Computed properties of Ag2CuAl (Imm2)

Ag2CuAl was modelled from Ag2CuIn (Imm2) by replacing In by Al.

How was it computed?
Structure relaxed by r2SCAN in our DFT code. Relaxed separately: PBEsol (our DFT code).

Computing times, on virtual CPUs of a shared Intel Xeon server
Method | k-points | One run
r2SCAN (our DFT code) | 12×12×12 | 2.4 min on 1 CPU
PBEsol (our DFT code) | 12×12×12 | 2.1 min on 1 CPU
rSCAN (VASP) | 12×12×12 | not given
MS-PBEl (VASP) | 12×12×12 | not given
HSE06 (our DFT code) | 10×10×10 | 2 min on 6 CPUs
HSE12s (our DFT code) | 10×10×10 | 1.7 min on 6 CPUs
One run is the wall time to compute the 4-atom cell from scratch, at fixed geometry with those k-points, plus any analysis of its bands, orbitals and charges, which differs between methods.

The cell's proportions changed by 32% as it relaxed. A machine-learned potential finds that this structure, once disturbed, distorts and gains at least 6 meV per atom. The plasma energy is the unscreened one, from the bands' slopes on the Fermi surface, which was sampled on a fine grid of its own, and not on the k-mesh. It is not the plasmon's energy, which is shifted by transitions between bands. Among metals that have been measured, Drude fits to optical data mostly come within 10% of such values for simple and noble metals. They are up to about 40% lower for transition metals and their compounds, and lower still for strongly correlated ones. The mean over directions is a root mean square. The product ρλ of resistivity and mean free path follows from the Fermi surface alone, which was sampled on a fine grid of its own, and not on the k-mesh. It assumes one mean free path λ for all electrons, and gives neither ρ nor λ by itself. The smaller it is, the less resistivity a thin film's or wire's surfaces add. As a guide to real films it is rough: among metals that have been measured, fits to resistivity against thickness match it for some, and are larger for most, at times tenfold. The mean over directions is a harmonic one.

Where are the atoms?
{"space_group": "Imm2 (No. 44)", "abc_angstrom": [3.099, 4.434, 8.802], "angles": [90, 90, 90], "sites": [["Cu", "2a", 0, 0, 0.5123], ["Ag", "2a", 0, 0, 0.9894], ["Ag", "2b", 0.5, 0, 0.2621], ["Al", "2b", 0, 0.5, 0.2351]]}

What does the calculation predict?
Formation energy (eV/atom): r2SCAN gives −0.028, PBEsol gives −0.074
Volume per atom (Å³): r2SCAN gives 15.12, PBEsol gives 14.81
Drude plasma energy (mean over directions), in eV: r2SCAN gives 8.02, PBEsol gives 7.63
Resistivity times mean free path, ρλ (mean over directions), in 10⁻¹⁶ Ω m²: r2SCAN gives 9.29, PBEsol gives 9.65

It has no band gap in r2SCAN. It has none in HSE06 or HSE12s either.

What is known of its stability?
At 0 K, PBEsol finds almost no stiffness against one strain.